MnHgTe2 (R3m)

The starting structure is that of HgTe (F-43m), with 1/2 of the Hg replaced by Mn in one ordered arrangement.

Structure relaxed by PBEsol in the program GPAW. Relaxed separately: the machine-learned potential PET-OMat-S.

Computing times, on virtual CPUs of a shared server
Method | k-points | One run
PBEsol (GPAW) | 9×9×9 | 4.9 min on 4 CPUs
PET-OMat-S | n/a | under 1 s on 1 CPU
One run is the wall time to compute the 4-atom cell from scratch, at fixed geometry with those k-points, plus any analysis of its bands, orbitals and charges, which differs between methods.

The density of states is a broadened average over interpolated bands, and can be 20% or more from the value at the Fermi level itself. The orbitals' densities at the program's own Fermi level add up to more than the PBEsol density of states. Two such values in three are over 10% too low, and some by half. The formation energy's elemental references include antiferromagnetic fcc Mn. The Fermi velocity is from interpolated bands, which at times puts it 10 to 20% too low. Bulk MnHgTe2 was computed with parallel spins. At its relaxed geometry under PBEsol, the lower of two antiparallel starts ends about 95 meV per magnetic atom lower, so the moment, gap and stability given are not the ground state's.

Property | PBEsol | PET-OMat-S
Formation energy (eV/atom) | −0.007 | −0.131
Spin moment per atom (μB) | 1.23 | n/a
Volume per atom (Å³) | 32.09 | 34.20
Bulk modulus (GPa) | n/a | 35
Density of states at E_F (states/eV per atom) | 0.17 | n/a
Mean Fermi velocity (10⁵ m/s) | 2.7 | n/a

It has no band gap in PBEsol, and the states at the Fermi level are mainly Mn d and Te p.

At 0 K, PET-OMat-S finds no imaginary vibration in a supercell of 32 atoms.

The crystal is trigonal (R3m). Its primitive cell in extended XYZ format, in Å:
4
Lattice="2.2607 3.9157 0 -2.2607 3.9157 0 0 -2.6104 7.2502" pbc="T T T"
Mn 0 2.61 3.576
Te 0 0 2.842
Te 0 2.61 6.241
Hg 0 0 0.029